LiSbSeTe (P3m1)

This crystal was modelled from AgSbSeTe (P3m1; itself made from MnTe by substitution) by replacing Ag by Li.

The geometry is from PBE (Quantum ESPRESSO, 50 Ry cutoff) under symmetry constraints. Single-point runs followed with the hybrid PBE0 (PySCF). Values from the machine-learned potential SevenNet-l3i5 follow a separate relaxation.

Computing times, on virtual CPUs of a shared server
Method | k-points | One run
PBE (Quantum ESPRESSO) | 7×7×4 | 2.4 min on 1 CPU
PBE0 (PySCF) | 4×4×2 | not given
SevenNet-l3i5 | n/a | under 1 s on 1 CPU
One run is the wall time to compute the 4-atom cell from scratch, at fixed geometry with those k-points, plus any analysis of its bands, orbitals and charges, which differs between methods.

The PBE0 k-mesh misses a band edge, which was reached by a step of 0.46 eV along the PBE bands. Spin-orbit coupling is left out of the properties listed below, though the crystal holds Te.

The crystal is trigonal (P3m1). Its primitive cell in POSCAR format:
LiSbSeTe
1.0
4.1779 0 0
-2.089 3.6182 0
0 0 6.9413
Se Li Sb Te
1 1 1 1
Direct
0.3333 0.6667 0.2659
0 0 0.4708
0 0 0.0163
0.6667 0.3333 0.747

Li has 1 Sb at 3.15, 3 Se at 2.80 and 3 Te at 3.08 Å.

Property | PBE | PBE0 | SevenNet-l3i5
Band gap (eV) | 0.76 | 1.87 | n/a
Formation energy (eV/atom) | −0.521 | n/a | −0.525
Volume per atom (Å³) | 26.23 | n/a | 26.19
Bulk modulus (GPa) | n/a | n/a | 27
Highest TO phonon at Γ (cm⁻¹) | 253 | n/a | 224

In PBE the gap is indirect; the valence edge is mainly Se p and Te p.

At 0 K, PBE finds no imaginary vibration at the zone centre.